SrCaTeO5 (Cm)

This crystal was built from Ca2WO5 (C2) by replacing 50% of the Ca by Sr in an ordered pattern, then replacing W by Te.

We optimised the atoms and lattice with plane-wave PBEsol in VASP, keeping the symmetry. We then ran the hybrid HSE06 (VASP) on the result. For comparison we relaxed it with the machine-learned potential SevenNet-l3i5.

Computing times, on virtual CPUs of a shared AMD EPYC server
Method | k-points | One run
PBEsol (VASP) | 7×7×4 | 2.2 min on 1 CPU
r2SCAN (VASP) | 7×7×4 | 4.5 min on 2 CPUs
MS1 (VASP) | 7×7×4 | 7.1 min on 1 CPU
PBE0 (VASP) | 4×4×3 | 5.2 min on 16 CPUs
HSE06 (VASP) | 4×4×3 | 6.7 min on 16 CPUs
SevenNet-l3i5 | n/a | under 1 s on 1 CPU
One run is the wall time to compute the 8-atom cell from scratch, at fixed geometry with those k-points, plus any analysis of its bands, orbitals and charges, which differs between methods. Semilocal runs correct the energies, forces and stresses of HSE06 (VASP) for a coarse k-mesh, and a single run's time leaves them out.

Spin-orbit coupling is left out of the properties listed below, though the crystal holds Te. The HSE06 k-mesh is coarse, which can put its gap about 0.05 eV off.

The crystal is monoclinic (Cm). Its primitive cell in JSON:
{"lattice_angstrom": [[-2.3367, 5.3438, -0.0001], [-1.0095, 4.3543, -3.7467], [-3.9634, -5.3428, 0.0071]], "species": ["O", "O", "O", "O", "O", "Sr", "Ca", "Te"], "fractional": [[0.5094, 0.5166, 0.0068], [0.0304, 0.0377, 0.3107], [0.9464, 0.9537, 0.6782], [0.2008, 0.208, 0.1212], [0.7966, 0.8039, 0.8977], [0.188, 0.1952, 0.7206], [0.8022, 0.8095, 0.2639], [0.9972, 0.0045, 0.0009]]}

Property | PBEsol | HSE06 | SevenNet-l3i5
Band gap (eV) | 1.93 | 3.63 | n/a
Formation energy (eV/atom) | −2.178 | n/a | −2.083
Volume per atom (Å³) | 15.76 | n/a | 16.32
Bulk modulus (GPa) | 92 | n/a | 85
Harmonic-mean electron mass (m_e) | 0.597 | 0.588 | n/a
Harmonic-mean hole mass (m_e) | n/a | 3.32 | n/a

In PBEsol the gap is indirect; the valence edge is mainly O p; the conduction edge is mainly O p and Te s.

At 0 K, PBEsol finds no imaginary vibration at the zone centre, though SevenNet-l3i5 finds it unstable, with imaginary vibration in a supercell of 64 atoms (down to 46i cm⁻¹).